Relaxed structures: Al7P3As3Sb

One point defect at a time was put into Al7P3As3Sb: P vacancy (site 2 of 3); Sb-on-As antisite (site 1 of 3). The perfect cell has 28 atoms. Its lattice was held, and the atoms relaxed.

A neutral P vacancy (site 2 of 3) in Al7P3As3Sb (Imm2), 28-atom cell, spin-polarized, relaxed in r2SCAN:
27
Lattice="-4.0039 -4.0039 0 -4.0039 4.0039 0 2.002 -2.0019 -19.8107" pbc="T T T"
As -2.002 0 -18.565
As -2.002 -4.004 -18.535
Al -3.995 0.005 -17.097
Al -0.009 -0.005 -17.097
As -4.004 -2.002 -15.651
As 0 -2.002 -15.639
Al -6 -1.998 -14.19
Al -2.007 -2.006 -14.19
As -2.002 -4.004 -12.735
As -2.002 0 -12.745
Al -3.998 0.016 -11.288
Al -0.006 -0.016 -11.288
P -4.004 -2.002 -9.958
P 0 -2.002 -9.902
Al -5.962 -1.983 -8.567
Al -2.046 -2.02 -8.567
Sb -2.002 0 -6.9
Sb -6.006 0 -6.826
Al -0.043 -0.185 -5.153
Al -3.961 0.185 -5.153
P -4.004 -2.002 -4.133
Al -1.981 -1.97 -2.915
Al -2.023 1.97 -2.915
P -6.006 0 -1.579
P -2.002 0 -1.524
Al -3.992 -3.981 -0.192
Al -4.016 -0.023 -0.192

A neutral P vacancy (site 2 of 3) in Al7P3As3Sb (Imm2), 28-atom cell, spin-polarized, relaxed in PBEsol:
27
Lattice="-4.0012 -4.0012 0 -4.0012 4.0012 0 2.0006 -2.0006 -19.7453" pbc="T T T"
As -2.001 -4.001 -18.502
As -2.001 0 -18.543
Al -3.989 0.003 -17.062
Al -0.012 -0.003 -17.062
As -4.001 -2.001 -15.608
As 0 -2.001 -15.597
Al -5.995 -1.997 -14.141
Al -2.007 -2.004 -14.141
As -2.001 -4.001 -12.68
As -2.001 0 -12.686
Al -3.999 0.024 -11.225
Al -0.002 -0.024 -11.225
P -4.001 -2.001 -9.907
P -4.001 2.001 -9.822
Al -5.943 -1.998 -8.501
Al -2.059 -2.004 -8.501
Sb -6.002 0 -6.782
Sb -2.001 0 -6.791
Al -0.005 -0.256 -5.061
Al -3.996 0.256 -5.061
P -4.001 -2.001 -4.165
Al -1.965 -1.997 -2.963
Al -2.036 1.997 -2.963
P -6.002 0 -1.601
P -2.001 0 -1.594
Al -3.999 -3.972 -0.237
Al -4.003 -0.029 -0.237

A neutral Sb-on-As antisite (site 1 of 3) in Al7P3As3Sb (Imm2), 28-atom cell, relaxed in r2SCAN:
28
Lattice="-4.0039 -4.0039 0 -4.0039 4.0039 0 2.002 -2.0019 -19.8107" pbc="T T T"
As -2.002 -4.004 -18.465
Sb -2.002 0 -18.453
Al -3.908 -4.004 -16.941
Al -4.099 0 -16.941
As -4.004 -2.002 -15.531
As 0 -2.002 -15.531
Al -2.002 -1.977 -14.123
Al -2.002 1.977 -14.123
As -2.002 -4.004 -12.74
As -2.002 0 -12.697
Al -3.993 -4.003 -11.315
Al -4.015 -0.001 -11.315
P -4.004 -2.002 -10.001
P 0 -2.002 -10.007
Al -1.999 -1.998 -8.69
Al -2.005 1.998 -8.69
Sb -6.006 0 -7.052
Sb -2.002 0 -7.045
Al -4.002 -3.993 -5.407
Al -4.006 -0.011 -5.407
P -4.004 -2.002 -4.075
P -4.004 2.002 -4.115
Al -1.979 -2.001 -2.788
Al -2.025 2.001 -2.788
P -6.006 0 -1.482
P -2.002 0 -1.481
Al -4.004 -3.919 -0.168
Al -4.004 -0.085 -0.168

A neutral Sb-on-As antisite (site 1 of 3) in Al7P3As3Sb (Imm2), 28-atom cell, relaxed in PBEsol:
28
Lattice="-4.0012 -4.0012 0 -4.0012 4.0012 0 2.0006 -2.0006 -19.7453" pbc="T T T"
As -2.001 -4.001 -18.412
Sb -2.001 0 -18.398
Al -3.904 -4.001 -16.889
Al -4.098 0 -16.889
As -4.001 -2.001 -15.481
As 0 -2.001 -15.482
Al -2 -1.973 -14.074
Al -2.001 1.973 -14.074
As -2.001 -4.001 -12.698
As -2.001 0 -12.646
Al -3.988 -3.999 -11.271
Al -4.015 -0.002 -11.271
P -4.001 -2.001 -9.963
P 0 -2.001 -9.97
Al -1.997 -1.995 -8.66
Al -2.005 1.995 -8.66
Sb -6.002 0 -7.027
Sb -2.001 0 -7.017
Al -3.998 -3.988 -5.384
Al -4.004 -0.013 -5.384
P -4.001 -2.001 -4.056
P -4.001 2.001 -4.104
Al -1.976 -2 -2.781
Al -2.026 2 -2.781
P -6.002 0 -1.483
P -2.001 0 -1.482
Al -4.001 -3.916 -0.178
Al -4.002 -0.085 -0.178
